GdEuP6 (C2/m)

The starting structure is that of EuP3 (C2/m), with the Eu on one of its sites replaced by Gd.

Method
VASP relaxed the atoms and the lattice in PBE+U, with PBE PAW potentials (P, Eu, Gd), a 520 eV cutoff, Gaussian smearing of 0.1 eV, U = 6 eV on Eu f, U = 6 eV on Gd f and 5×5×4 k-points along the computed cell's own vectors. The spins are collinear and spin–orbit coupling is left out, so no moment has an orbital part. An atom's moment is the part within a sphere round it, so the atoms' moments needn't add up to the cell's. In a test, a search of spin orders like the one below ended with antiparallel spins for three in four known antiferromagnets, and with parallel ones for seven in eight ferromagnets.

Computing times, on virtual CPUs of a shared Intel Xeon server
Method | k-points | Work | Runs | Total CPU time
PBE+U (VASP) | 5×5×4 | 1 cell of 16 atoms, relaxed | 8 | 33 h
A total includes any relaxation, mostly from another method's geometry, and further runs for band edges, spin states, other properties or references, whose cells and meshes can differ.

The PBE+U formation energy is against the pure elements, each relaxed by the same method, and has no fitted corrections. In a test on known compounds, such values lay typically 0.05 eV per atom from measured enthalpies, and over 0.18 in one case of ten. It doesn't show whether the crystal is stable against other compounds.

Results
Net spin moment of the 16-atom cell: PBE+U gives 28.23 μB
Formation energy: PBE+U gives −0.664 eV/atom
Volume: PBE+U gives 20.60 Å³ per atom

In PBE+U the state given has parallel spins, and no gap or one of under 0.1 eV. Its spins started with sizes of 7 μB on Eu and 7 μB on Gd. The crystal was first relaxed from a start with parallel spins, and two other patterns of signs were then tried at that geometry. The first state is the one given. The nearest other had antiparallel spins that don't cancel, with a net moment of 14.05 μB for this cell, and lay within 1 meV per atom of Eu or Gd of it, above or below. So small a difference leaves the true order open. The relaxation kept the symmetry of the atoms and their starting spins. Any distortions of under 0.02 Å were then averaged out.

Structure
The crystal is monoclinic (C2/m). Its 16-atom cell in POSCAR format:
GdEuP6
1.0
5.6235 -3.7326 -0.1546
5.6235 3.7326 -0.1546
-2.2384 0 7.9124
P Eu Gd
12 2 2
Direct
0.3185 0.3185 0.3375
0.6815 0.6815 0.6625
0.4258 0.4258 0.1298
0.5742 0.5742 0.8702
0.6429 0.1515 0.4743
0.1515 0.6429 0.4743
0.3571 0.8485 0.5257
0.8485 0.3571 0.5257
0.5939 0.1011 0.9892
0.1011 0.5939 0.9892
0.4061 0.8989 0.0108
0.8989 0.4061 0.0108
0.0404 0.0404 0.2323
0.9596 0.9596 0.7677
0.698 0.698 0.2984
0.302 0.302 0.7016

Spin moments in μB, in the same order of atoms:
PBE+U: −0.01 −0.01 −0.01 −0.01 −0.02 −0.02 −0.02 −0.02 −0.03 −0.03 −0.03 −0.03 6.71 6.71 6.91 6.91